Orthorhombic Ba2AgIrS4 from first principles

This crystal was modelled from BaIrO2 (Cmcm) by replacing O by S, then making a 2 + 2 superlattice of Ir and Ag (001) planes (on the ordered crystal's own axes).

Method
Our DFT code relaxed the cell in r2SCAN, with our DFT code's soft PAW datasets, plane waves to 500 eV, Gaussian smearing of 0.1 eV. A copy was also relaxed with the hybrid HSE06 (our DFT code) and PBEsol (our DFT code).

Computing times, on virtual CPUs of a shared AMD EPYC server
Method | k-points | One run
r2SCAN (our DFT code) | 6×6×3 | 2.9 min on 1 CPU
r2SCAN (VASP) | 6×6×3 | not given
PBEsol (our DFT code) | 6×6×3 | 1.7 min on 1 CPU
TM (VASP) | 6×6×3 | not given
r2SCAN+rVV10 (our DFT code) | 6×6×3 | 53 s on 2 CPUs
HSE06 (our DFT code) | 6×6×3 | 1.7 min on 8 CPUs
HSE12+SOC (our DFT code) | 6×6×3 | 21 min on 16 CPUs
One run is the wall time to compute the 16-atom cell from scratch, at fixed geometry with those k-points, plus any analysis of its bands, orbitals and charges, which differs between methods.

The formation energy's elemental references include the S8 molecule. HSE06 tends to make a metal's bands too wide and its moments too large, so a GGA is often nearer to measurement. The density of states is a broadened average over interpolated bands, and can be 20% or more from the value at the Fermi level itself.

Structure
The crystal is orthorhombic (Amm2). Its primitive cell in extended XYZ format, in Å:
16
Lattice="6.4419 0.1391 0 -2.8331 5.7871 0 0 0 11.0244" pbc="T T T"
S 1.791 5.096 1.283
S 1.791 5.096 6.985
S 2.06 0.871 4.134
S 1.645 0.871 9.646
S 3.781 3.696 4.134
S 3.589 4.065 9.646
S -0.097 1.996 1.283
S -0.097 1.996 6.985
Ba 3.189 2.12 1.355
Ba 3.189 2.12 6.913
Ba 0.501 3.757 4.134
Ba 0.353 3.847 9.646
Ag -2.656 5.679 2.739
Ag -2.656 5.679 5.529
Ir 6.242 0.261 8.372
Ir 6.242 0.261 10.92

Properties
Property | Method and value
Formation energy (eV/atom) | r2SCAN gives −1.268, HSE06 gives −1.183, PBEsol gives −1.099
Volume per atom (Å³) | r2SCAN gives 25.96, HSE06 gives 25.95, PBEsol gives 24.71
Bulk modulus (GPa) | PBEsol gives 46
Density of states within 0.4 eV of E_F (states/eV per atom) | r2SCAN gives 0.41, HSE06 gives 0.22, PBEsol gives 0.47

It has no band gap in r2SCAN, and the states at the Fermi level are mainly S p and Ir d. It has none in HSE06 or HSE12+SOC either.

Stability
At 0 K, PBEsol finds no imaginary vibration at the zone centre.